Cu2AuSn2 (P3m1)

This crystal was derived from Pd2AuSn2 (P3m1) by replacing Pd by Cu.

Method
We optimised the atoms and lattice with plane-wave r2SCAN, keeping the symmetry. For comparison we relaxed it with the hybrid HSE06.

Computing times, on virtual CPUs of a shared Intel Xeon server
Method | k-points | One run
r2SCAN | 10×10×7 | 94 s on 1 CPU
r2SCAN+SOC | 10×10×7 | 2.3 min on 2 CPUs
HSE06 | 8×8×6 | 2.1 min on 4 CPUs
One run is the wall time to compute the 5-atom cell from scratch, at fixed geometry with those k-points, plus any analysis of its bands, orbitals and charges, which differs between methods.

A machine-learned potential finds that this structure, once disturbed, distorts and gains at least 11 meV per atom. The plasma energy is the unscreened one, from the bands' slopes on the Fermi surface, which was sampled on a fine grid of its own, and not on the k-mesh. It is not the plasmon's energy, which is shifted by transitions between bands. Among metals that have been measured, Drude fits to optical data mostly come within 10% of such values for simple and noble metals. They are up to about 40% lower for transition metals and their compounds, and lower still for strongly correlated ones. The mean over directions is a root mean square. Spin-orbit coupling can matter with Au: in tests on metals with 5d elements, it lowered the plasma energy by 5% typically and 17% at most. The product ρλ of resistivity and mean free path follows from the Fermi surface alone, which was sampled on a fine grid of its own, and not on the k-mesh. It assumes one mean free path λ for all electrons, and gives neither ρ nor λ by itself. The smaller it is, the less resistivity a thin film's or wire's surfaces add. As a guide to real films it is rough: among metals that have been measured, fits to resistivity against thickness match it for some, and are larger for most, at times tenfold. The mean over directions is a harmonic one. Spin-orbit coupling can matter with Au: in tests on W and Pt, it raised ρλ by 10 to 25%. HSE06 tends to make a metal's bands too wide and its moments too large, so a GGA is often nearer to measurement.

Structure
The crystal is trigonal, P3m1 (No. 156), with a = 4.467 Å, c = 5.372 Å. Its sites are Cu 1a (0, 0, 0.004), 1b (1/3, 2/3, 0.242); Sn 1b (1/3, 2/3, 0.747), 1c (2/3, 1/3, 0.208); Au 1a (0, 0, 0.510).

Stability
At 0 K, the machine-learned potential PET-OMat-S finds a vibration that is very soft or unstable. In r2SCAN it is unstable against its elements.

Properties
Formation energy (eV/atom): r2SCAN gives 0.062, HSE06 gives −0.004
Volume per atom (Å³): r2SCAN gives 18.57, HSE06 gives 18.81
Drude plasma energy (mean over directions), in eV: r2SCAN gives 6.77
Resistivity times mean free path, ρλ (mean over directions), in 10⁻¹⁶ Ω m²: r2SCAN gives 10.9

It has no band gap in r2SCAN. It has none in HSE06 either.